Relaxed structures: Pb2SnSe2Te

Films of Pb2SnSe2Te with (010) faces were cut to different thicknesses. Each has the bulk's composition, and bare surfaces. Indices refer to the conventional cell of the ordered crystal (Imm2). The in-plane lattice was held at the bulk's, and all atoms relaxed.

The (010) surface of Pb2SnSe2Te (Imm2), 6.2 Å film, relaxed in PBEsol (GPAW):
12
Lattice="13.0635 0 0 0 4.3444 0 0 0 16.0965" pbc="T T F"
Te 8.751 0 6.254
Pb 6.459 2.172 6.578
Se 4.256 0 6.729
Se 13.052 0 6.73
Sn 11.043 2.172 6.681
Pb 2.161 2.172 6.851
Pb 8.693 0 9.245
Sn 4.511 0 9.416
Se 6.521 2.172 9.366
Se 10.787 2.172 9.368
Pb 12.991 0 9.519
Te 2.219 2.172 9.843

The (010) surface of Pb2SnSe2Te (Imm2), 9.3 Å film, relaxed in PBEsol (GPAW):
18
Lattice="13.0635 0 0 0 4.3444 0 0 0 19.193" pbc="T T F"
Te 8.845 0 6.415
Pb 2.037 2.172 6.527
Se 0.087 0 6.615
Se 4.375 0 6.689
Pb 6.319 2.172 6.683
Sn 10.913 2.172 6.734
Sn 4.457 0 9.596
Pb 8.682 0 9.596
Pb 13.005 0 9.596
Te 2.288 2.172 9.596
Se 6.581 2.172 9.596
Se 10.876 2.172 9.596
Se 4.375 0 12.504
Pb 6.319 2.172 12.51
Sn 10.913 2.172 12.459
Se 0.087 0 12.578
Pb 2.037 2.172 12.666
Te 8.845 0 12.778

The (010) surface of Pb2SnSe2Te (Imm2), 12.4 Å film, relaxed in PBEsol (GPAW):
24
Lattice="13.0635 0 0 0 4.3444 0 0 0 22.2895" pbc="T T F"
Te 8.757 0 6.207
Pb 6.494 2.172 6.596
Se 4.265 0 6.722
Se 13.042 0 6.702
Pb 2.159 2.172 6.697
Sn 11.035 2.172 6.707
Pb 8.696 0 9.299
Se 6.529 2.172 9.442
Sn 4.489 0 9.459
Se 10.793 2.172 9.455
Pb 12.966 0 9.568
Te 2.219 2.172 9.709
Te 8.751 0 12.581
Pb 6.434 2.172 12.722
Se 4.262 0 12.834
Se 13.06 0 12.847
Sn 11.02 2.172 12.83
Pb 2.164 2.172 12.99
Sn 4.504 0 15.582
Pb 8.691 0 15.592
Se 6.511 2.172 15.587
Se 10.797 2.172 15.567
Pb 13.025 0 15.694
Te 2.226 2.172 16.083
